Computed properties of Ca3Hg2AsP3 (Cm)

Ca3Hg2AsP3 was modelled from Ca3Zn2As4 (C2/m) by replacing Zn by Hg, then replacing 75% of the As by P in an ordered pattern.

The geometry is from r2SCAN (our DFT code, 500 eV cutoff) under symmetry constraints. Values from PBEsol (our DFT code) and the machine-learned potential PET-OMAD-S follow a separate relaxation.

Computing times, on virtual CPUs of a shared AMD EPYC server
Method | k-points | One run
r2SCAN (our DFT code) | 8×6×8 | 3.4 min on 1 CPU
r2SCAN (VASP) | 8×6×8 | not given
PBEsol (our DFT code) | 8×6×8 | 2.1 min on 1 CPU
HSE06 (our DFT code) | 8×6×8 | 85 s on 12 CPUs
PET-OMAD-S | n/a | under 1 s on 1 CPU
One run is the wall time to compute the 9-atom cell from scratch, at fixed geometry with those k-points, plus any analysis of its bands, orbitals and charges, which differs between methods.

The formation energy's elemental references include orthorhombic P. The density of states is a broadened average over interpolated bands, and can be 20% or more from the value at the Fermi level itself.

data_Ca3Hg2AsP3
_symmetry_space_group_name_H-M 'Cm'
_symmetry_Int_Tables_number 8
_cell_length_a 15.498
_cell_length_b 4.289
_cell_length_c 6.682
_cell_angle_alpha 90
_cell_angle_beta 112.87
_cell_angle_gamma 90
loop_
_atom_site_label
_atom_site_fract_x
_atom_site_fract_y
_atom_site_fract_z
Ca1 0.9985 0 0.9934
Ca2 0.8556 0 0.4222
Ca3 0.1485 0 0.581
Hg1 0.6571 0 0.9791
Hg2 0.3395 0 0.0198
P1 0.7902 0 0.7781
P2 0.2091 0 0.2188
P3 0.4898 0 0.669
As1 0.5117 0 0.3386

Property | Method and value
Formation energy (eV/atom) | r2SCAN gives −0.805, PBEsol gives −0.729, PET-OMAD-S gives −0.735
Volume per atom (Å³) | r2SCAN gives 22.73, PBEsol gives 21.88, PET-OMAD-S gives 21.81
Bulk modulus (GPa) | PET-OMAD-S gives 54
Density of states within 0.4 eV of E_F (states/eV per atom) | r2SCAN gives 0.07, PBEsol gives 0.11

It has no band gap in r2SCAN.

At 0 K, PET-OMAD-S finds no imaginary vibration in a supercell of 36 atoms. Its r2SCAN energy of mixing from Ca3Hg2As4 and Ca3Hg2P4 in the C2/m structure is +9 meV/atom.